Relaxed structures: ErPdBi

In ErPdBi, a fraction x of the Er atoms was replaced by Lu. Every composition used one cell of 12 atoms with 4 of these sites, and the atoms and the lattice relaxed.

LuPdBi (F-43m), relaxed in PBEsol (VASP):
{"group": "F-43m", "cell": {"a": 6.56}, "sites": [["Bi", "4b", 0, 0, 0.5], ["Lu", "4a", 0, 0, 0], ["Pd", "4d", 0.25, 0.25, 0.75]]}
